Crystal record: Ho6Co2Ga (Immm)

The starting structure is Materials Project mp-11844.

VASP relaxed the atoms and the lattice in PBE, with PBE PAW potentials (Co, Ga_d, Ho_3), a 520 eV cutoff, Gaussian smearing of 0.1 eV and 4×4×4 k-points along the computed cell's own vectors. The spins are collinear and spin–orbit coupling is left out, so no moment has an orbital part. An atom's moment is the part within a sphere round it, so the atoms' moments needn't add up to the cell's.

Computing times, on virtual CPUs of a shared Intel Xeon server
Method | k-points | Work | Runs | Total CPU time
PBE (VASP) | 4×4×4 | 1 cell of 18 atoms, relaxed | 4 | 5 h
A total includes any relaxation, mostly from another method's geometry, and further runs for band edges, spin states, other properties or references, whose cells and meshes can differ.

The 4f electrons of Ho are frozen in the core, as in Ho³⁺, so no computed moment includes theirs. By Hund's rules the free ion has 10 μB, from spin and orbit together, and a crystal's field can lower that. The PBE formation energy is against the pure elements, each relaxed by the same method, and has no fitted corrections. In a test on known compounds, such values lay typically 0.05 eV per atom from measured enthalpies, and over 0.18 in one case of ten. It doesn't show whether the crystal is stable against other compounds.

The crystal is orthorhombic, Immm (No. 71), with a = 9.191 Å, b = 9.485 Å, c = 9.795 Å. These and the sites are of the conventional cell, and the computed one has 18 atoms.

Element | Site | Position | Spin moment in PBE, without the 4f electrons of Ho (μB)
Co | 4i | 0, 0, 0.1149 | 0.00
Co | 4h | 0, 0.1632, 1/2 | 0.00
Ga | 2b | 1/2, 0, 0 | 0.00
Ga | 2d | 0, 1/2, 0 | 0.00
Ho | 8l | 0, 0.3027, 0.2612 | 0.00
Ho | 8m | 0.1880, 0, 0.3261 | 0.00
Ho | 8n | 0.2196, 0.1810, 0 | 0.00

Net spin moment of the 18-atom cell, without the 4f electrons of Ho: PBE gives 0.00 μB
Formation energy: PBE gives −0.304 eV/atom
Volume: PBE gives 23.72 Å³ per atom

In PBE the state given has no atom with a moment of 0.1 μB or more, and no gap or one of under 0.1 eV. Its spins started with sizes of 2.5 μB on Co. The crystal was first relaxed from a start with parallel spins, and two other patterns of signs were then tried at that geometry. Both ended with much the same moments as the first. An order that wasn't tried may lie lower. The relaxation kept the symmetry of the atoms and their starting spins. Any distortions of under 0.02 Å were then averaged out.

The measured lattice constant a is 9.294 Å (Gladyshevskii et al., 1983; one of 2 reports), while PBE gives 9.191 Å. The measured lattice constant b is 9.37 Å (Gladyshevskii et al., 1983; one of 2 reports), while PBE gives 9.485 Å. The measured lattice constant c is 9.804 Å (Gladyshevskii et al., 1983; one of 2 reports), while PBE gives 9.795 Å.